Relaxed structures: Pd

Films of Pd with (111) faces were cut to different thicknesses. Each has the bulk's composition, and bare surfaces. The in-plane lattice was held at the bulk's, and all atoms relaxed.

The (111) surface of Pd (Fm-3m), 15.7 Å film, relaxed in PBEsol (Quantum ESPRESSO):
7
Lattice="2.745 0 0 -1.3725 2.3772 0 0 0 26.4206" pbc="T T F"
Pd 0 1.585 6.496
Pd 1.372 0.792 8.742
Pd 0 0 10.976
Pd 0 1.585 13.21
Pd 1.372 0.792 15.445
Pd 0 0 17.678
Pd 0 1.585 19.925

The (111) surface of Pd (Fm-3m), 20.1 Å film, relaxed in PBEsol (Quantum ESPRESSO):
9
Lattice="2.745 0 0 -1.3725 2.3772 0 0 0 30.8941" pbc="T T F"
Pd 0 1.585 6.49
Pd 1.372 0.792 8.737
Pd 0 0 10.971
Pd 0 1.585 13.207
Pd 1.372 0.792 15.447
Pd 0 0 17.687
Pd 0 1.585 19.923
Pd 1.372 0.792 22.157
Pd 0 0 24.405
